Monoclinic Ba2Li4Sn2SeS5Te2 from first principles

Ba2Li4Sn2SeS5Te2 was derived from BaAg2SnSe3Te (P1) by replacing 83.3% of the Se by S in an ordered pattern, then replacing Ag by Li.

How was it computed?
Structure relaxed by PBEsol in the program VASP. Also run on that structure: the hybrid HSE06 (VASP).

Computing times, on virtual CPUs of a shared Intel Xeon server
Method | k-points | One run
PBEsol (VASP) | 4×4×3 | not given
r2SCAN (GPAW) | 4×4×3 | 15 min on 8 CPUs
HSE06 (VASP) | 2×2×2 | not given
One run is the wall time to compute the 16-atom cell from scratch, at fixed geometry with those k-points, plus any analysis of its bands, orbitals and charges, which differs between methods.

An atom moved by 0.9 Å as the cell relaxed, so its bonds may not be those that it was built with. Spin-orbit coupling is left out of the properties listed below, though the crystal holds Te. The formation energy's elemental references include the S8 molecule.

Where are the atoms?
The crystal is monoclinic, Cm (No. 8), with a = 10.248 Å, b = 9.578 Å, c = 8.344 Å, β = 90.6°. Its sites are S 4b (0.4998, 0.204, 0.862), 4b (0.0045, 0.205, 0.368), 2a (0.3008, 0, 0.521); Se 2a (0.7973, 0, 0.015); Li 4b (0.2562, 0.263, 0.896), 4b (0.2603, 0.229, 0.407); Sn 2a (0.9935, 0, 0.201), 2a (0.4907, 0, 0.695); Te 2a (0.7162, 0, 0.525), 2a (0.2159, 0, 0.026); Ba 2a (0.5168, 0, 0.186), 2a (0.0205, 0, 0.683).

What does the calculation predict?
Property | Method and value
Band gap (eV) | PBEsol gives 1.62, HSE06 gives 2.60
Formation energy (eV/atom) | PBEsol gives −1.149
Volume per atom (Å³) | PBEsol gives 25.59

In PBEsol the gap is direct; the valence edge is mainly S p and Te p. The hybrid M06-SX in the program VASP has no result, as it failed a test of convergence.

What is known of its stability?
At 0 K, the machine-learned potential PET-OMat-S+D3(BJ) finds no imaginary vibration at the zone centre.